Relaxed structures: Li2TiO3

Films of Li2TiO3 with (010) faces were cut to different thicknesses. Each has the bulk's composition, and bare surfaces. Indices refer to the conventional cell of the ordered crystal (C2/c). On the cubic axes of the simpler crystal in which Li and Ti aren't told apart, (010) is of the type {110}. The in-plane lattice was held at the bulk's, and all atoms relaxed.

The (010) surface of Li2TiO3 (C2/c), 4.3 Å film, relaxed in r2SCAN (VASP):
12
Lattice="5.0286 -0.0002 0 -1.9163 4.7765 0 0 0 16.0081" pbc="T T F"
Li 1.257 0 6.22
O 4.138 1.392 6.188
O 1.488 3.384 6.188
Ti 2.813 2.388 6.803
Li 3.771 0 7.511
O 2.035 1.194 8.004
O -1.437 3.582 8.004
Li 0.299 2.388 8.498
Ti 1.257 0 9.205
O -0.068 0.996 9.82
Li 2.813 2.388 9.788
O 0.666 3.78 9.82

The (010) surface of Li2TiO3 (C2/c), 8.6 Å film, relaxed in r2SCAN (VASP):
24
Lattice="5.0286 -0.0002 0 -1.9163 4.7765 0 0 0 20.287" pbc="T T F"
O 4.209 1.414 6.324
O 1.418 3.362 6.324
Li 1.257 0 6.457
Ti 2.813 2.388 6.862
Li 3.771 0 7.645
Li 0.299 2.388 7.635
O 1.96 1.15 7.966
O -1.362 3.627 7.966
Ti 1.257 0 9.432
O -0.391 1.07 9.519
O 0.989 3.707 9.519
Li 2.813 2.388 9.551
Li 0.299 2.388 10.736
O 2.124 1.069 10.768
O 3.503 3.707 10.768
Ti 3.771 0 10.855
O 4.474 1.15 12.321
O 1.153 3.627 12.321
Li 1.257 0 12.642
Li 2.813 2.388 12.652
Ti 0.299 2.388 13.425
Li 3.771 0 13.83
O 1.694 1.414 13.963
O -1.096 3.362 13.963

The (010) surface of Li2TiO3 (C2/c), 12.8 Å film, relaxed in r2SCAN (VASP):
36
Lattice="5.0286 -0.0002 0 -1.9163 4.7765 0 0 0 24.5659" pbc="T T F"
O 4.212 1.413 6.332
O 1.415 3.363 6.332
Li 1.257 0 6.464
Ti 2.813 2.388 6.853
Li 3.771 0 7.691
Li 0.299 2.388 7.695
O 1.962 1.152 7.969
O -1.364 3.624 7.969
Ti 1.257 0 9.405
O -0.382 1.058 9.508
Li 2.813 2.388 9.527
O 0.98 3.719 9.508
O 2.133 1.078 10.775
Li 0.299 2.388 10.819
O 3.494 3.698 10.775
Ti 3.771 0 10.893
Li 2.813 2.388 12.243
Li 1.257 0 12.323
O -0.479 1.194 12.283
O 1.077 3.582 12.283
Li 3.771 0 13.747
Ti 0.299 2.388 13.673
O 1.938 1.31 13.791
O -1.34 3.466 13.791
Li 1.257 0 15.039
O 4.453 1.33 15.058
O 1.174 3.446 15.058
Ti 2.813 2.388 15.16
O 2.109 1.236 16.597
O 3.518 3.54 16.597
Li 3.771 0 16.871
Li 0.299 2.388 16.875
Ti 1.257 0 17.712
Li 2.813 2.388 18.101
O -0.141 0.975 18.234
O 0.739 3.801 18.234
